Relaxed structures from a DFT study of Ta on Hf's site in HfZrO4 (Cmmm)

They can include metastable forms and reference structures, such as a clean host or a free molecule. Learned potentials proposed many of the starting structures, and made any amorphous part.

A periodic cell (Hf23O96TaZr24, charge -3), relaxed in r2SCAN:
144
Lattice="-13.71 0 0 -6.855 -6.8707 9.7154 -6.855 6.8707 9.7154" pbc="T T T"
Hf -6.864 0.006 0.024
O -4.76 0.014 0.033
O -8.987 0.016 0.056
Zr -3.105 0.101 1.601
Zr -10.556 0.102 1.652
O -12.807 1.232 1.814
Hf -13.731 -0.021 3.181
O -8.959 0.043 3.193
Hf -6.848 0.002 3.234
O -4.757 0.037 3.198
O -11.6 -0.249 3.404
O -15.772 -0.109 3.418
Zr -3.527 0.014 4.834
O -13.686 1.317 4.842
O -10.273 2.119 4.849
Zr -6.853 -3.455 4.922
O -10.202 -2.124 4.904
O -3.48 -2.11 4.886
O -13.715 -1.351 4.882
O -6.858 -1.326 4.857
Zr -10.203 0 4.856
O -6.854 1.309 4.866
O -3.448 2.127 4.863
Zr -6.849 3.408 4.862
Hf -13.714 -0.003 6.437
O -12.362 -3.459 6.476
Hf -10.266 -3.453 6.484
O -8.206 -3.466 6.507
O -5.51 -3.458 6.511
Hf -17.16 -3.435 6.487
O -15.06 -3.448 6.48
O -15.797 0.034 6.475
O -11.62 0.031 6.474
O -8.925 0 6.525
Hf -6.854 -0.019 6.531
O -4.783 0.006 6.521
Hf -17.123 3.44 6.482
O -15.048 3.431 6.474
O -12.361 3.429 6.47
Hf -10.279 3.429 6.479
O -8.202 3.418 6.476
O -5.496 3.434 6.478
O -6.866 -5.584 8.017
O -13.718 -5.544 8.106
O -17.137 -4.737 8.12
O -10.275 -4.742 8.133
Zr -13.708 -3.429 8.094
O -17.095 -2.09 8.086
O -10.342 -2.088 8.068
O -13.708 -1.313 8.09
O -6.844 -1.348 8.089
Zr -17.112 0.023 8.086
Zr -10.307 0.023 8.094
O -13.704 1.331 8.101
O -6.858 1.307 8.116
O -17.125 2.134 8.107
O -10.287 2.13 8.113
Zr -13.707 3.438 8.089
Zr -6.848 3.465 8.113
O -17.121 4.769 8.092
O -10.319 4.759 8.08
O -6.866 5.508 8.082
O -13.716 5.558 8.098
Zr -6.883 -3.553 8.216
Hf -17.125 -3.382 9.722
O -15.04 -3.407 9.713
O -12.377 -3.406 9.719
Hf -10.287 -3.353 9.715
O -19.161 -3.317 9.732
O -8.278 -3.196 9.71
Hf -20.567 -0.094 9.733
O -18.474 0.003 9.717
O -15.786 0.022 9.728
Hf -13.71 0.004 9.714
O -11.633 0.012 9.732
O -8.95 0.001 9.72
O -19.208 3.414 9.719
O -15.051 3.446 9.72
O -8.205 3.423 9.72
Hf -17.135 3.478 9.729
O -12.363 3.452 9.726
Hf -10.28 3.487 9.726
Ta -20.646 -6.565 9.883
O -13.714 -5.535 11.332
O -17.079 -4.711 11.34
O -10.264 -4.72 11.311
Zr -20.572 -3.759 11.252
Zr -13.712 -3.429 11.343
O -17.087 -2.073 11.35
O -20.573 -1.358 11.349
O -13.708 -1.315 11.34
Zr -17.156 0.038 11.338
Zr -10.268 0.038 11.346
O -20.563 1.308 11.33
O -13.708 1.332 11.333
O -17.122 2.148 11.349
O -10.3 2.146 11.343
Zr -20.562 3.448 11.328
O -17.178 4.801 11.325
O -10.211 4.801 11.333
O -20.535 5.544 11.286
O -13.717 5.547 11.339
O -10.331 -2.078 11.375
Zr -13.711 3.444 11.357
O -21.904 -3.573 12.929
Hf -20.565 -0.054 12.911
O -12.355 -3.453 12.958
O -19.192 -3.406 12.974
Hf -17.148 -3.392 12.96
O -15.044 -3.426 12.967
Hf -10.268 -3.418 12.958
O -22.654 0.011 12.962
O -18.481 0 12.958
O -15.79 0.021 12.951
Hf -13.711 0.018 12.973
O -11.631 0.025 12.96
O -21.915 3.448 12.953
O -19.213 3.444 12.956
O -15.054 3.441 12.966
O -12.364 3.446 12.966
Hf -17.132 3.508 12.957
Hf -10.287 3.496 12.955
Zr -20.54 -3.452 14.529
O -13.707 -1.346 14.544
O -23.965 -2.102 14.568
O -17.125 -2.099 14.591
O -20.593 -1.334 14.579
Zr -17.117 0.024 14.583
Zr -10.302 0.027 14.591
O -20.574 1.313 14.563
O -13.713 1.313 14.579
O -23.983 2.13 14.565
O -17.151 2.127 14.557
Zr -20.567 3.428 14.571
Hf -13.727 -0.103 16.244
O -22.654 0.022 16.193
Hf -20.584 0.011 16.174
O -18.506 0.016 16.163
O -15.808 0.005 16.184
O -11.628 -0.006 16.192
Zr -17.227 0.01 17.834
Zr -23.977 0.016 17.854
O -15.719 -0.084 19.232
O -25.414 0.011 19.331

A periodic cell (Hf23O96TaZr24, charge -2, atomic moments summing to 0.8 μB), relaxed in r2SCAN:
144
Lattice="-13.71 0 0 -6.855 -6.8707 9.7154 -6.855 6.8707 9.7154" pbc="T T T"
Zr -10.301 0.013 1.611
Zr -3.408 0.014 1.611
O -13.705 1.276 1.827
Hf -13.709 -0.155 3.248
O -15.797 -0.038 3.248
O -11.622 -0.04 3.249
O -8.936 0.015 3.23
O -4.771 0.015 3.228
Hf -6.855 -0.021 3.252
Zr -6.855 -3.477 4.929
O -10.277 -2.11 4.862
O -3.434 -2.109 4.862
O -13.709 -1.375 4.931
O -6.854 -1.344 4.859
Zr -10.277 0.003 4.854
Zr -3.432 0.004 4.855
O -13.711 1.286 4.853
O -6.855 1.296 4.867
O -10.272 2.114 4.863
O -3.438 2.114 4.863
Zr -6.855 3.382 4.852
O -15.056 -3.475 6.477
O -12.363 -3.475 6.477
O -8.214 -3.455 6.496
O -5.496 -3.456 6.496
Hf -17.156 -3.434 6.482
Hf -10.263 -3.434 6.482
O -15.792 0.02 6.472
Hf -13.709 0.01 6.476
O -11.627 0.019 6.472
O -8.939 -0.005 6.479
Hf -6.855 -0.045 6.517
O -4.77 -0.004 6.479
Hf -17.129 3.445 6.475
O -15.054 3.426 6.464
O -12.365 3.425 6.463
Hf -10.289 3.445 6.475
O -8.201 3.455 6.479
O -5.508 3.455 6.478
O -13.71 -5.564 8.101
O -17.153 -4.743 8.111
O -10.269 -4.743 8.111
Zr -13.71 -3.446 8.091
O -17.066 -2.093 8.071
O -10.354 -2.093 8.071
O -13.71 -1.33 8.098
O -6.854 -1.33 8.094
Zr -17.138 0.007 8.093
Zr -10.282 0.007 8.093
O -13.709 1.319 8.106
O -6.854 1.324 8.096
O -17.13 2.12 8.092
O -10.29 2.12 8.092
Zr -13.709 3.429 8.078
Zr -6.853 3.473 8.11
O -17.14 4.762 8.101
O -10.281 4.761 8.101
O -13.709 5.537 8.093
Zr -6.854 -3.569 8.224
O -6.853 5.567 8.154
O -18.519 -6.776 9.718
O -8.9 -6.775 9.715
Ta -20.565 -6.535 9.718
Hf -17.121 -3.389 9.717
O -15.04 -3.438 9.716
O -12.38 -3.438 9.716
Hf -10.299 -3.389 9.715
O -19.123 -3.175 9.717
O -8.297 -3.174 9.714
O -18.472 0.007 9.716
O -15.789 0.01 9.716
Hf -13.71 -0.015 9.716
O -11.631 0.01 9.716
O -8.947 0.006 9.716
Hf -6.855 -0.045 9.716
O -19.211 3.421 9.717
Hf -17.133 3.441 9.716
O -15.053 3.434 9.715
O -12.367 3.434 9.717
Hf -10.287 3.441 9.715
O -8.209 3.421 9.715
O -15.797 6.843 9.715
O -11.622 6.843 9.716
Hf -13.71 6.861 9.716
Zr -20.565 -3.571 11.206
O -13.71 -5.564 11.331
O -17.15 -4.743 11.321
O -10.268 -4.744 11.321
Zr -13.71 -3.445 11.341
O -20.565 -1.33 11.338
O -13.71 -1.33 11.334
Zr -17.138 0.007 11.339
Zr -10.281 0.007 11.338
O -20.565 1.323 11.336
O -13.71 1.32 11.326
O -17.13 2.12 11.339
O -10.289 2.12 11.339
Zr -20.566 3.474 11.323
O -17.137 4.761 11.331
O -10.28 4.762 11.33
O -13.71 5.537 11.339
O -20.566 5.565 11.28
O -17.066 -2.093 11.361
O -10.354 -2.093 11.361
Zr -13.711 3.43 11.354
O -21.924 -3.457 12.935
O -19.206 -3.456 12.936
Hf -17.156 -3.435 12.95
Hf -10.263 -3.434 12.949
Hf -20.565 -0.045 12.914
O -15.056 -3.475 12.955
O -12.363 -3.475 12.955
O -22.65 -0.004 12.953
O -18.48 -0.004 12.952
O -15.793 0.02 12.96
Hf -13.71 0.011 12.957
O -11.627 0.021 12.96
Hf -17.131 3.444 12.956
O -15.055 3.425 12.968
O -12.365 3.426 12.968
Hf -10.29 3.445 12.956
O -21.911 3.455 12.954
O -19.218 3.455 12.954
Zr -20.564 -3.476 14.503
O -13.71 -1.374 14.501
O -23.986 -2.109 14.569
O -17.143 -2.11 14.569
O -20.565 -1.345 14.572
Zr -23.987 0.004 14.577
Zr -17.143 0.004 14.578
O -20.565 1.295 14.566
O -13.709 1.287 14.58
O -23.981 2.114 14.569
O -17.148 2.114 14.569
Zr -20.564 3.381 14.58
Hf -13.71 -0.155 16.186
O -22.648 0.014 16.204
Hf -20.565 -0.022 16.179
O -18.483 0.014 16.202
O -15.797 -0.04 16.182
O -11.623 -0.039 16.182
O -13.714 1.279 17.604
Zr -24.013 0.014 17.82
Zr -17.118 0.013 17.82

A periodic cell (Hf23O96TaZr24, atomic moments summing to 0.8 μB), relaxed in r2SCAN:
144
Lattice="-13.71 0 0 -6.855 -6.8707 9.7154 -6.855 6.8707 9.7154" pbc="T T T"
O -11.694 0 -0.001
O -8.953 -0.001 0
Hf -6.855 -0.001 0
O -4.757 -0.001 0
O -2.016 0 0.001
Ta 0 -0.001 0
Zr -10.284 0 1.629
Zr -3.427 0 1.629
O -15.794 -0.001 3.237
Hf -13.71 -0.001 3.224
O -11.626 -0.001 3.237
O -8.942 -0.001 3.229
Hf -6.855 -0.001 3.237
O -4.768 0 3.229
Zr -13.71 -3.433 4.859
O -17.137 -2.113 4.859
O -10.283 -2.113 4.859
O -13.71 -1.325 4.864
O -6.855 -1.323 4.853
Zr -17.135 -0.001 4.861
Zr -10.285 -0.001 4.861
O -13.71 1.323 4.864
O -6.855 1.321 4.853
O -17.136 2.111 4.859
O -10.283 2.111 4.859
Zr -13.71 3.431 4.859
Hf -17.139 -3.437 6.477
O -15.058 -3.44 6.48
O -12.362 -3.44 6.48
Hf -10.28 -3.437 6.477
O -8.202 -3.433 6.474
O -5.508 -3.434 6.475
O -15.793 -0.001 6.477
Hf -13.71 -0.001 6.473
O -11.627 -0.001 6.477
O -8.938 -0.001 6.476
Hf -6.855 -0.001 6.478
O -4.772 -0.001 6.475
Hf -17.139 3.436 6.477
O -15.058 3.438 6.48
O -12.362 3.438 6.48
Hf -10.28 3.436 6.477
O -8.202 3.432 6.474
O -5.508 3.432 6.475
O -13.71 -5.551 8.1
O -6.856 -5.541 8.079
O -17.146 -4.764 8.1
O -10.273 -4.764 8.1
Zr -13.71 -3.435 8.097
Zr -6.854 -3.442 8.099
O -17.136 -2.114 8.095
O -10.284 -2.114 8.095
O -13.71 -1.324 8.097
O -6.855 -1.321 8.094
Zr -17.137 -0.001 8.097
Zr -10.283 -0.001 8.097
O -13.71 1.322 8.098
O -6.855 1.319 8.094
O -17.136 2.113 8.095
O -10.284 2.113 8.095
Zr -13.71 3.433 8.097
Zr -6.854 3.44 8.099
O -17.146 4.762 8.1
O -10.273 4.762 8.1
O -13.71 5.549 8.1
O -6.855 5.539 8.08
O -19.217 -3.429 9.716
Hf -17.139 -3.434 9.716
O -15.057 -3.438 9.716
O -12.363 -3.438 9.716
Hf -10.281 -3.434 9.716
O -8.203 -3.429 9.716
O -18.482 -0.001 9.716
O -15.792 -0.001 9.716
Hf -13.71 -0.001 9.716
O -11.628 -0.001 9.716
O -8.938 -0.001 9.716
Hf -6.855 -0.001 9.716
O -19.217 3.427 9.716
Hf -17.139 3.433 9.716
O -15.057 3.436 9.716
O -12.362 3.436 9.716
Hf -10.28 3.433 9.716
O -8.203 3.427 9.715
O -13.71 -5.551 11.331
O -17.147 -4.764 11.331
O -10.273 -4.764 11.331
Zr -20.565 -3.442 11.332
Zr -13.71 -3.435 11.334
O -17.136 -2.114 11.336
O -10.284 -2.114 11.336
O -20.565 -1.321 11.337
O -13.71 -1.324 11.334
Zr -17.137 -0.001 11.334
Zr -10.282 -0.001 11.334
O -20.565 1.319 11.337
O -13.71 1.322 11.334
O -17.136 2.113 11.336
O -10.284 2.113 11.336
Zr -20.565 3.44 11.332
Zr -13.71 3.433 11.334
O -17.147 4.762 11.331
O -10.274 4.762 11.331
O -13.709 5.549 11.331
O -20.564 -5.541 11.352
O -20.564 5.539 11.352
O -21.912 -3.433 12.957
O -19.218 -3.433 12.957
Hf -17.139 -3.437 12.954
O -15.058 -3.44 12.951
O -12.362 -3.44 12.951
Hf -10.281 -3.437 12.954
O -22.648 -0.001 12.956
Hf -20.565 -0.001 12.953
O -18.482 -0.001 12.955
O -15.793 -0.001 12.954
Hf -13.71 -0.001 12.958
O -11.627 0 12.954
O -21.912 3.432 12.957
O -19.218 3.432 12.957
Hf -17.139 3.436 12.954
O -15.058 3.439 12.951
O -12.362 3.438 12.951
Hf -10.281 3.436 12.954
Zr -13.71 -3.434 14.572
O -17.137 -2.113 14.572
O -10.283 -2.113 14.572
O -20.564 -1.323 14.578
O -13.71 -1.325 14.567
Zr -17.135 -0.001 14.57
Zr -10.285 -0.001 14.57
O -20.565 1.321 14.578
O -13.71 1.323 14.567
O -17.137 2.111 14.572
O -10.283 2.112 14.572
Zr -13.71 3.431 14.572
O -22.652 -0.001 16.202
Hf -20.565 -0.001 16.194
O -18.477 -0.001 16.202
O -15.794 -0.001 16.194
Hf -13.709 -0.001 16.207
O -11.626 0 16.194
Zr -23.993 0 17.802
Zr -17.135 0 17.802

A periodic cell (Hf11O48TaZr12, charge -3), relaxed in r2SCAN:
72
Lattice="6.855 -6.8707 0 -6.855 -6.8707 0 0 0 -9.7154" pbc="T T T"
O 1.374 -10.227 -9.711
O -4.854 -6.847 -9.626
O 4.86 -6.874 -9.515
O 0.009 -12.381 -8.097
Zr 0.012 -10.351 -8.111
O -3.438 -8.992 -8.113
O 3.43 -8.996 -8.104
O 0.001 -8.186 -8.109
Zr -3.437 -6.872 -8.126
Zr 3.371 -6.874 -8.121
O -0.003 -5.545 -8.091
O -3.435 -4.756 -8.104
O 3.443 -4.753 -8.099
Zr 0.012 -3.365 -8.143
O 0.02 -1.339 -8.116
Hf -3.416 -10.308 -6.489
O -1.347 -10.283 -6.486
O 1.363 -10.288 -6.483
O -4.775 -6.866 -6.478
O -2.091 -6.876 -6.49
Hf -0.019 -6.875 -6.484
O 2.054 -6.873 -6.472
O 4.756 -6.873 -6.479
Hf 6.824 -6.87 -6.494
O -1.348 -3.454 -6.504
O 1.366 -3.458 -6.502
Hf -3.421 -3.438 -6.487
O 0.01 -12.404 -4.875
Zr 0.009 -10.38 -4.861
O -3.424 -8.991 -4.872
O 3.435 -8.995 -4.878
O -0.006 -8.197 -4.876
Zr -3.429 -6.872 -4.853
O -0.007 -5.549 -4.871
O -3.433 -4.754 -4.862
O 3.448 -4.748 -4.87
Zr 0.009 -3.385 -4.895
O 0.014 -1.358 -4.906
Zr 3.392 -6.871 -4.845
O 4.818 -6.904 -3.395
Hf -3.405 -10.305 -3.254
Hf 3.433 -10.296 -3.255
O -1.346 -10.231 -3.26
O 1.371 -10.209 -3.266
O -4.805 -6.907 -3.322
Hf 0.017 -6.884 -3.26
O -1.357 -3.482 -3.279
O 1.383 -3.51 -3.286
O -2.096 -6.875 -3.22
O 2.103 -6.874 -3.213
Hf -0.026 -0.049 -3.001
O 0.059 -12.185 -1.694
Zr 0.021 -3.512 -1.676
Zr 0.022 -10.213 -1.621
O -3.496 -8.99 -1.621
O 3.529 -8.987 -1.62
O -0.004 -8.143 -1.621
Zr -3.558 -6.87 -1.625
Zr 3.668 -6.871 -1.602
O -0.007 -5.587 -1.646
O -3.495 -4.753 -1.635
O 3.538 -4.759 -1.632
O 0.061 -1.566 -1.454
Ta 6.816 -6.837 -0.238
O -1.346 -10.245 0
O -2.095 -6.865 -0.024
O 2.092 -6.858 -0.045
Hf 0.01 -6.841 0
O 1.379 -3.554 -0.003
O -1.351 -3.525 -0.005
Hf -3.405 -3.441 -0.004
Hf 3.433 -3.446 -0.005

A periodic cell (Hf11O48TaZr12, charge -3), relaxed in r2SCAN:
72
Lattice="6.855 -6.8707 0 -6.855 -6.8707 0 0 0 -9.7154" pbc="T T T"
Hf -3.466 -10.225 -9.71
Hf 3.426 -10.234 -9.708
O -4.869 -6.858 -9.658
O -1.357 -3.451 -9.714
O 4.862 -6.872 -9.638
Zr -0.031 -10.449 -8.224
O -3.495 -8.96 -8.058
O 3.461 -8.963 -8.065
O -0.024 -8.219 -8.083
Zr -3.442 -6.838 -8.108
Zr 3.407 -6.831 -8.123
O -0.013 -5.563 -8.101
O -3.463 -4.723 -8.109
O 3.428 -4.72 -8.111
Zr -0.02 -3.396 -8.096
O -0.012 -1.321 -8.145
O 0.023 -12.466 -7.912
Hf -3.419 -10.296 -6.473
O -1.373 -10.344 -6.48
O 1.337 -10.326 -6.482
Hf 3.377 -10.29 -6.477
O -4.785 -6.862 -6.457
Hf -0.003 -6.934 -6.5
O 2.058 -6.869 -6.456
O 4.772 -6.863 -6.462
O -2.081 -6.849 -6.474
O -1.364 -3.462 -6.472
O 1.329 -3.452 -6.471
Hf -0.014 -0.147 -6.475
O 0.002 -12.485 -4.867
Zr -0.012 -10.404 -4.864
O -3.428 -8.979 -4.851
O 3.419 -8.978 -4.85
O -0.027 -8.235 -4.852
Zr -3.42 -6.863 -4.862
O -0.019 -5.596 -4.851
O 3.382 -4.741 -4.853
Zr -0.019 -3.542 -4.852
O -0.015 -1.435 -4.865
Zr 3.417 -6.862 -4.848
O -3.423 -4.746 -4.849
O -4.786 -6.886 -3.273
O 4.791 -6.809 -3.266
Hf -3.416 -10.298 -3.232
O -1.376 -10.332 -3.237
O 1.341 -10.3 -3.244
Hf 3.38 -10.291 -3.232
Hf -0.005 -6.938 -3.213
O -2.095 -6.85 -3.202
O 2.062 -6.846 -3.229
O -1.364 -3.451 -3.231
O 1.328 -3.45 -3.229
Hf -0.012 -0.146 -3.25
O 0.06 -12.437 -1.864
O -3.531 -8.956 -1.642
O 3.5 -8.958 -1.639
O -0.018 -8.216 -1.631
Zr -3.49 -6.836 -1.61
Zr 3.463 -6.837 -1.593
O -0.018 -5.548 -1.608
O -3.498 -4.728 -1.598
O 3.449 -4.723 -1.587
Zr -0.019 -3.414 -1.604
Zr -0.025 -10.436 -1.514
O -0.019 -1.292 -1.547
Ta -0.017 -13.398 -0.02
O 1.419 -10.057 0
O -1.463 -10.025 -0.009
O -2.101 -6.894 -0.013
Hf -0.018 -6.933 0
O 2.047 -6.913 -0.008
O 1.318 -3.44 0

A periodic cell (Hf11O48TaZr12, charge +1), relaxed in HSE06:
72
Lattice="6.855 -6.8707 0 -6.855 -6.8707 0 0 0 -9.7154" pbc="T T T"
Ta 0.001 -13.738 -9.712
O 0.001 -12.455 -8.198
O 0.002 -1.291 -8.196
Zr 0.001 -10.28 -8.105
O -3.433 -8.974 -8.099
O 3.434 -8.974 -8.099
O 0.001 -8.201 -8.098
Zr -3.425 -6.873 -8.087
Zr 3.425 -6.873 -8.087
O 0.001 -5.542 -8.097
O -3.433 -4.772 -8.099
O 3.435 -4.772 -8.099
Zr 0.001 -3.451 -8.105
O -1.327 -10.332 -6.486
O 1.329 -10.332 -6.486
O -4.774 -6.872 -6.483
O -2.099 -6.872 -6.483
Hf 0.001 -6.869 -6.472
O 2.101 -6.872 -6.483
O 4.776 -6.872 -6.484
Hf -3.426 -3.437 -6.479
O -1.327 -3.413 -6.485
O 1.328 -3.413 -6.485
Hf 3.428 -3.438 -6.479
Hf 0 -0.001 -6.472
O 0.001 -12.429 -4.859
Zr 0.001 -10.307 -4.858
O -3.417 -8.977 -4.858
O 3.419 -8.977 -4.858
O 0.001 -8.204 -4.858
Zr -3.433 -6.873 -4.859
Zr 3.435 -6.873 -4.857
O 0.001 -5.54 -4.858
O -3.418 -4.768 -4.858
O 3.42 -4.769 -4.858
Zr 0.001 -3.438 -4.859
O 0.001 -1.315 -4.858
O -1.327 -10.332 -3.231
O 1.328 -10.332 -3.231
O -4.774 -6.872 -3.233
O -2.099 -6.873 -3.234
Hf 0.001 -6.873 -3.244
O 2.101 -6.873 -3.233
O 4.775 -6.872 -3.232
Hf -3.426 -3.437 -3.237
O -1.326 -3.412 -3.232
O 1.328 -3.412 -3.231
Hf 3.427 -3.437 -3.238
Hf 0.001 -0.006 -3.24
Zr 0 -10.283 -1.61
O -3.432 -8.974 -1.618
O 3.434 -8.974 -1.618
O 0.001 -8.202 -1.619
Zr -3.423 -6.873 -1.629
Zr 3.426 -6.873 -1.627
O 0 -5.542 -1.62
O -3.433 -4.772 -1.617
O 3.435 -4.772 -1.618
Zr 0 -3.455 -1.611
O 0.001 -12.457 -1.518
O 0.001 -1.288 -1.522
O -1.333 -10.298 0
O 1.335 -10.298 0
O -4.847 -6.872 -0.001
O -2.109 -6.872 0
Hf 0.001 -6.866 -0.001
O 2.11 -6.872 -0.001
O 4.849 -6.873 -0.001
Hf -3.426 -3.437 0
O -1.333 -3.447 0
O 1.334 -3.448 -0.001
Hf 3.427 -3.438 0

A periodic cell (Hf11O48TaZr12, net moment 1 μB), relaxed in HSE06:
72
Lattice="6.855 -6.8707 0 -6.855 -6.8707 0 0 0 -9.7154" pbc="T T T"
Ta 0.001 -13.736 -9.708
Hf -3.426 -10.301 -9.708
O -1.336 -10.291 -9.708
O 1.338 -10.291 -9.709
Hf 3.428 -10.301 -9.708
O -4.84 -6.865 -9.709
O -2.114 -6.865 -9.708
Hf 0.001 -6.866 -9.708
O 2.115 -6.865 -9.709
O 4.842 -6.865 -9.707
O -1.336 -3.442 -9.708
O 1.338 -3.442 -9.709
O 0.003 -12.405 -8.086
Zr 0 -10.31 -8.094
O -3.44 -8.968 -8.092
O 3.441 -8.968 -8.092
O 0.001 -8.194 -8.091
Zr -3.434 -6.866 -8.082
Zr 3.434 -6.866 -8.081
O 0.001 -5.538 -8.091
O -3.44 -4.764 -8.091
O 3.441 -4.764 -8.092
Zr 0 -3.422 -8.094
O 0.002 -1.327 -8.087
Hf 0 -13.738 -6.488
Hf -3.427 -10.3 -6.471
O -1.334 -10.298 -6.471
O 1.336 -10.298 -6.471
Hf 3.427 -10.299 -6.471
O -4.76 -6.866 -6.468
O -2.101 -6.866 -6.479
Hf 0 -6.868 -6.473
O 2.102 -6.865 -6.479
O 4.762 -6.866 -6.469
O -1.334 -3.433 -6.471
O 1.336 -3.434 -6.47
O 0.001 -12.408 -4.85
O -3.427 -8.971 -4.851
O 3.429 -8.971 -4.85
O 0.001 -8.191 -4.851
Zr 3.434 -6.866 -4.85
O 0.001 -5.54 -4.851
O -3.427 -4.76 -4.851
O 3.429 -4.76 -4.85
O 0.001 -1.324 -4.851
Zr 0.001 -10.312 -4.85
Zr -3.432 -6.865 -4.85
Zr 0.001 -3.423 -4.85
Hf 0.002 -13.738 -3.213
Hf -3.426 -10.299 -3.23
O -1.335 -10.298 -3.231
O 1.336 -10.298 -3.23
Hf 3.428 -10.3 -3.23
O -4.761 -6.866 -3.232
O -2.1 -6.866 -3.222
Hf 0.001 -6.868 -3.228
O 2.103 -6.865 -3.222
O 4.762 -6.866 -3.233
O -1.335 -3.434 -3.23
O 1.337 -3.433 -3.23
O -0.001 -12.405 -1.615
Zr 0.002 -10.311 -1.607
O -3.439 -8.968 -1.609
O 3.442 -8.968 -1.609
O 0 -8.194 -1.609
Zr -3.432 -6.865 -1.62
Zr 3.436 -6.866 -1.62
O 0.001 -5.538 -1.61
O -3.439 -4.764 -1.609
O 3.441 -4.764 -1.609
Zr 0.001 -3.422 -1.608
O -0.001 -1.327 -1.613

A periodic cell (Hf11O48TaZr12, charge -1, net moment 2 μB), relaxed in HSE06:
72
Lattice="6.855 -6.8707 0 -6.855 -6.8707 0 0 0 -9.7154" pbc="T T T"
O -4.768 -6.871 -9.712
Zr -0.005 -10.33 -8.099
O -3.43 -8.983 -8.094
O 3.435 -8.981 -8.095
O 0.001 -8.201 -8.097
Zr -3.446 -6.872 -8.107
Zr 3.445 -6.872 -8.102
O 0.001 -5.543 -8.098
O -3.429 -4.761 -8.094
O 3.436 -4.763 -8.095
Zr -0.005 -3.414 -8.1
O 0.005 -12.389 -8.046
O 0.005 -1.351 -8.049
O -1.337 -10.295 -6.473
O 1.338 -10.293 -6.474
O -4.752 -6.872 -6.473
O -2.093 -6.872 -6.479
Hf 0 -6.872 -6.483
O 2.096 -6.871 -6.482
O 4.754 -6.872 -6.475
O 1.339 -3.451 -6.476
Hf -3.43 -3.438 -6.478
O -1.337 -3.448 -6.475
Hf 3.425 -3.436 -6.478
Hf 0 0 -6.497
O 0.001 -12.403 -4.858
Zr 0.001 -10.319 -4.857
O -3.432 -8.978 -4.858
O 3.433 -8.978 -4.858
O 0.001 -8.2 -4.858
Zr -3.42 -6.872 -4.862
Zr 3.422 -6.872 -4.854
O 0.001 -5.544 -4.858
O -3.432 -4.766 -4.859
O 3.434 -4.766 -4.858
Zr 0.001 -3.425 -4.859
O 0.001 -1.341 -4.859
Hf -3.423 -10.308 -3.238
O -1.337 -10.293 -3.24
O 1.339 -10.296 -3.241
O -4.752 -6.872 -3.241
O -2.095 -6.873 -3.234
Hf 0.002 -6.872 -3.233
O 2.094 -6.872 -3.237
O 4.754 -6.872 -3.243
O -1.337 -3.451 -3.242
Hf -3.423 -3.436 -3.239
O 1.339 -3.449 -3.243
Hf 0.001 -0.003 -3.219
O -0.003 -12.393 -1.667
O -0.003 -1.355 -1.67
Zr 0.007 -10.33 -1.616
O -3.434 -8.981 -1.621
O 3.431 -8.983 -1.622
O 0.001 -8.201 -1.619
Zr -3.444 -6.872 -1.614
Zr 3.448 -6.872 -1.609
O 0.001 -5.543 -1.619
O -3.434 -4.763 -1.621
O 3.432 -4.761 -1.622
Zr 0.007 -3.414 -1.617
O -1.337 -10.296 -0.001
O 1.339 -10.296 0.001
O -2.097 -6.872 0.001
Hf 0.001 -6.872 0
O 2.098 -6.872 -0.001
O 4.77 -6.873 -0.004
Hf -3.427 -3.437 0
O -1.337 -3.448 -0.001
O 1.339 -3.448 0
Hf 3.428 -3.437 -0.001
Ta 0.001 -0.001 0

A periodic cell (Hf11O48TaZr12, charge -2, net moment 1 μB), relaxed in HSE06:
72
Lattice="6.855 -6.8707 0 -6.855 -6.8707 0 0 0 -9.7154" pbc="T T T"
Ta -0.004 -13.41 -9.709
Hf -3.447 -10.248 -9.709
Hf 3.439 -10.249 -9.707
O -1.436 -10.041 -9.712
O 1.429 -10.041 -9.705
O -2.116 -6.878 -9.708
Hf -0.003 -6.915 -9.708
O 2.11 -6.878 -9.709
O -4.782 -6.744 -9.706
O 4.773 -6.744 -9.711
O -1.329 -3.443 -9.709
O 1.322 -3.445 -9.707
Zr -0.005 -10.445 -8.213
O -3.504 -8.945 -8.069
O 3.5 -8.944 -8.069
O -0.005 -8.209 -8.084
Zr -3.453 -6.842 -8.099
Zr 3.444 -6.841 -8.094
O -0.003 -5.551 -8.093
O -3.453 -4.738 -8.097
O 3.449 -4.738 -8.097
Zr -0.006 -3.398 -8.094
O -0.006 -1.31 -8.14
O 0.005 -12.461 -7.893
Hf -3.402 -10.288 -6.471
O -1.352 -10.333 -6.469
O 1.345 -10.331 -6.469
Hf 3.393 -10.289 -6.473
O -4.755 -6.892 -6.453
O -2.102 -6.858 -6.483
Hf -0.005 -6.933 -6.5
O 2.096 -6.86 -6.484
O 4.747 -6.887 -6.454
O -1.338 -3.45 -6.47
O 1.331 -3.449 -6.471
Hf -0.004 -0.138 -6.458
O -0.003 -12.479 -4.851
Zr -0.004 -10.39 -4.851
O -3.416 -8.963 -4.851
O 3.409 -8.964 -4.851
O -0.004 -8.233 -4.85
Zr -3.417 -6.857 -4.854
O -0.004 -5.591 -4.85
O -3.409 -4.757 -4.85
O 3.401 -4.758 -4.851
Zr -0.003 -3.539 -4.851
O -0.003 -1.434 -4.851
Zr 3.409 -6.857 -4.847
Hf -3.4 -10.29 -3.23
O -1.352 -10.331 -3.232
O 1.344 -10.333 -3.233
Hf 3.394 -10.288 -3.228
O -4.754 -6.887 -3.247
O -2.104 -6.859 -3.217
Hf -0.002 -6.935 -3.202
O 2.095 -6.859 -3.219
O 4.748 -6.893 -3.249
O -1.339 -3.449 -3.23
O 1.331 -3.45 -3.231
Hf -0.003 -0.141 -3.241
O -0.011 -12.462 -1.809
O -3.507 -8.945 -1.632
O 3.496 -8.945 -1.631
O -0.002 -8.209 -1.617
Zr -3.451 -6.841 -1.604
Zr 3.446 -6.842 -1.603
O -0.004 -5.551 -1.608
O -3.456 -4.738 -1.604
O 3.446 -4.737 -1.605
Zr -0.002 -3.403 -1.607
O -0.002 -1.31 -1.56
Zr -0.002 -10.445 -1.488
